Relaxed structures: GaAlN2

One point defect at a time was put into GaAlN2: Ga-on-Al antisite; H interstitial. The perfect cell has 32 atoms. Its lattice was held, and the atoms relaxed.

A neutral H interstitial in GaAlN2 (P-4m2), 32-atom cell, relaxed in PBEsol (Quantum ESPRESSO):
33
Lattice="4.4255 6.2862 0 4.4255 0 6.2862 4.4255 0 -6.2862" pbc="T T T"
Al 6.644 1.612 -4.711
N 5.583 3.179 -4.691
Ga 4.415 0.032 -3.13
N 7.704 1.613 -3.145
Ga 8.839 3.192 -3.124
N 7.696 4.755 -3.131
N 1.167 0.038 -1.573
N 5.569 0.036 -1.564
Al 6.591 1.637 -1.648
N 5.566 3.196 -1.56
Al 6.646 4.748 -1.568
Al 11.068 4.751 -1.565
Ga 4.408 0.041 0.015
H 6.912 0.5 0.015
N 7.531 1.378 0.015
N 3.272 1.611 0.015
Ga 4.419 3.176 0.015
Ga 8.894 3.238 0.015
N 7.687 4.75 0.015
N 12.126 4.755 0.015
Ga 4.527 6.257 0.015
N 1.167 0.038 1.603
N 5.569 0.036 1.595
N 5.566 3.196 1.591
Al 6.646 4.748 1.599
Al 11.068 4.751 1.596
Al 6.591 1.637 1.679
Ga 4.415 0.032 3.161
N 7.704 1.613 3.176
Ga 8.839 3.192 3.154
N 7.696 4.755 3.162
Al 6.644 1.612 4.742
N 5.583 3.179 4.722
